Relaxed structures: Pd6Si2Ge

In Pd6Si2Ge, every Pd atom was replaced by Ni or Pt. Each began in the structure of Pd6Si2Ge, and the atoms and the lattice relaxed within its symmetry.

Ni6Si2Ge (P-6), held on the lattice of Pd6Si2Ge, relaxed in PBEsol:
{"group": "P-6", "cell": {"a": 6.538, "c": 3.442}, "sites": [["Ge", "1a", 0, 0, 0], ["Ni", "3j", 0.4076, 0.0807, 0], ["Ni", "3k", 0.0823, 0.684, 0.5], ["Si", "1c", "1/3", "2/3", 0], ["Si", "1f", "2/3", "1/3", 0.5]]}
